Computed properties of HgZnIn4O8 (F-43m)

This crystal was modelled from CdZnIn4O8 (F-43m; itself made from CdIn2O4 by substitution) by replacing Cd by Hg.

How was it computed?
VASP relaxed the cell in PBE, with PBE PAW potentials (O, Zn, In_d, Hg), a 520 eV cutoff, Gaussian smearing of 0.02 eV. That geometry also served for the hybrid HSE06@PBE (GPAW). A copy was also relaxed with the machine-learned potential SevenNet-0.

Computing times, on virtual CPUs of a shared server
Method | k-points | One run
PBE (VASP) | 5×5×5 | not given
HSE06@PBE (GPAW) | 3×3×3 | 3.9 min on 6 CPUs
SevenNet-0 | n/a | under 1 s on 1 CPU
One run is the wall time to compute the 14-atom cell from scratch, at fixed geometry with those k-points, plus any analysis of its bands, orbitals and charges, which differs between methods.

Spin-orbit coupling is left out of the properties listed below, though the crystal holds Hg.

Where are the atoms?
The crystal is cubic (F-43m). Its primitive cell in POSCAR format:
HgZnIn4O8
1.0
4.6227 0 4.6227
0 -4.6227 4.6227
4.6227 -4.6227 0
O Zn Hg In
8 1 1 4
Direct
0.3599 0.3599 0.3599
0.882 0.354 0.882
0.354 0.882 0.882
0.882 0.882 0.354
0.9203 0.3599 0.3599
0.3599 0.3599 0.9203
0.882 0.882 0.882
0.3599 0.9203 0.3599
0.75 0.75 0.75
0.5 0.5 0.5
0.1243 0.6271 0.1243
0.1243 0.1243 0.1243
0.1243 0.1243 0.6271
0.6271 0.1243 0.1243

What does the calculation predict?
Property | Method and value
Band gap (eV) | PBE gives 0.52, HSE06@PBE gives 1.90
Formation energy (eV/atom) | PBE gives −1.344, SevenNet-0 gives −1.381
Volume per atom (Å³) | PBE gives 14.11, SevenNet-0 gives 14.10
Bulk modulus (GPa) | SevenNet-0 gives 126
Harmonic-mean electron mass (m_e) | PBE gives 0.109

In PBE the gap is indirect; the valence edge is mainly O p.

What is known of its stability?
At 0 K, SevenNet-0 finds no imaginary vibration at the zone centre.